Relaxed structures: CaFCl

Biaxial strain was applied to CaFCl in the (100) plane. Positive strain is tensile. The atoms and the rest of the lattice relaxed, so that the only stress is the imposed one.

CaFCl (P4/nmm), +1.2% biaxial strain in the (100) plane, relaxed in PBE (Quantum ESPRESSO):
{"group": "Pmmn", "origin": 2, "cell": {"a": 3.872, "b": 3.952, "c": 7.042}, "sites": [["Ca", "2b", 0.25, 0.75, 0.1911], ["Cl", "2b", 0.25, 0.75, 0.648], ["F", "2a", 0.25, 0.25, 0.9993]]}

CaFCl (P4/nmm), +1.2% biaxial strain in the (100) plane, relaxed in r2SCAN (VASP):
{"group": "Pmmn", "origin": 2, "cell": {"a": 3.842, "b": 3.921, "c": 6.923}, "sites": [["Ca", "2b", 0.25, 0.75, 0.1931], ["Cl", "2b", 0.25, 0.75, 0.6471], ["F", "2a", 0.25, 0.25, 0.9999]]}

CaFCl (P4/nmm), +1.2% biaxial strain in the (100) plane, relaxed in AM05 (SIESTA):
{"group": "Pmmn", "origin": 2, "cell": {"a": 3.85, "b": 3.931, "c": 6.884}, "sites": [["Ca", "2b", 0.25, 0.75, 0.1928], ["Cl", "2b", 0.25, 0.75, 0.6454], ["F", "2a", 0.25, 0.25, 0.9996]]}

CaFCl (P4/nmm), +2.4% biaxial strain in the (100) plane, relaxed in PBE (Quantum ESPRESSO):
{"group": "Pmmn", "origin": 2, "cell": {"a": 3.843, "b": 3.999, "c": 7.125}, "sites": [["Ca", "2b", 0.25, 0.75, 0.1892], ["Cl", "2b", 0.25, 0.75, 0.6505], ["F", "2a", 0.25, 0.25, 0.9985]]}

CaFCl (P4/nmm), +2.4% biaxial strain in the (100) plane, relaxed in r2SCAN (VASP):
{"group": "Pmmn", "origin": 2, "cell": {"a": 3.815, "b": 3.968, "c": 7.005}, "sites": [["Ca", "2b", 0.25, 0.75, 0.1914], ["Cl", "2b", 0.25, 0.75, 0.6489], ["F", "2a", 0.25, 0.25, 0.9997]]}

CaFCl (P4/nmm), +2.4% biaxial strain in the (100) plane, relaxed in AM05 (SIESTA):
{"group": "Pmmn", "origin": 2, "cell": {"a": 3.821, "b": 3.978, "c": 6.966}, "sites": [["Ca", "2b", 0.25, 0.75, 0.1912], ["Cl", "2b", 0.25, 0.75, 0.6471], ["F", "2a", 0.25, 0.25, 0.9992]]}

CaFCl (P4/nmm), +3.6% biaxial strain in the (100) plane, relaxed in PBE (Quantum ESPRESSO):
{"group": "Pmmn", "origin": 2, "cell": {"a": 3.818, "b": 4.045, "c": 7.209}, "sites": [["Ca", "2b", 0.25, 0.75, 0.1874], ["Cl", "2b", 0.25, 0.75, 0.6532], ["F", "2a", 0.25, 0.25, 0.9975]]}

CaFCl (P4/nmm), +3.6% biaxial strain in the (100) plane, relaxed in r2SCAN (VASP):
{"group": "Pmmn", "origin": 2, "cell": {"a": 3.788, "b": 4.014, "c": 7.087}, "sites": [["Ca", "2b", 0.25, 0.75, 0.1898], ["Cl", "2b", 0.25, 0.75, 0.6511], ["F", "2a", 0.25, 0.25, 0.9993]]}

CaFCl (P4/nmm), +3.6% biaxial strain in the (100) plane, relaxed in AM05 (SIESTA):
{"group": "Pmmn", "origin": 2, "cell": {"a": 3.793, "b": 4.024, "c": 7.048}, "sites": [["Ca", "2b", 0.25, 0.75, 0.1897], ["Cl", "2b", 0.25, 0.75, 0.6493], ["F", "2a", 0.25, 0.25, 0.9984]]}

CaFCl (P4/nmm), +3.6% biaxial strain in the (100) plane, other dimensions held, relaxed in PBE (Quantum ESPRESSO):
{"group": "Pmmn", "origin": 2, "cell": {"a": 3.905, "b": 4.045, "c": 7.209}, "sites": [["Ca", "2b", 0.25, 0.75, 0.1852], ["Cl", "2b", 0.25, 0.75, 0.6549], ["F", "2a", 0.25, 0.25, 0.998]]}

CaFCl (P4/nmm), +3.6% biaxial strain in the (100) plane, other dimensions held, relaxed in r2SCAN (VASP):
{"group": "Pmmn", "origin": 2, "cell": {"a": 3.875, "b": 4.014, "c": 7.087}, "sites": [["Ca", "2b", 0.25, 0.75, 0.1881], ["Cl", "2b", 0.25, 0.75, 0.6525], ["F", "2a", 0.25, 0.25, 0.999]]}

CaFCl (P4/nmm), +3.6% biaxial strain in the (100) plane, other dimensions held, relaxed in AM05 (SIESTA):
{"group": "Pmmn", "origin": 2, "cell": {"a": 3.884, "b": 4.024, "c": 7.048}, "sites": [["Ca", "2b", 0.25, 0.75, 0.1877], ["Cl", "2b", 0.25, 0.75, 0.6507], ["F", "2a", 0.25, 0.25, 0.9985]]}
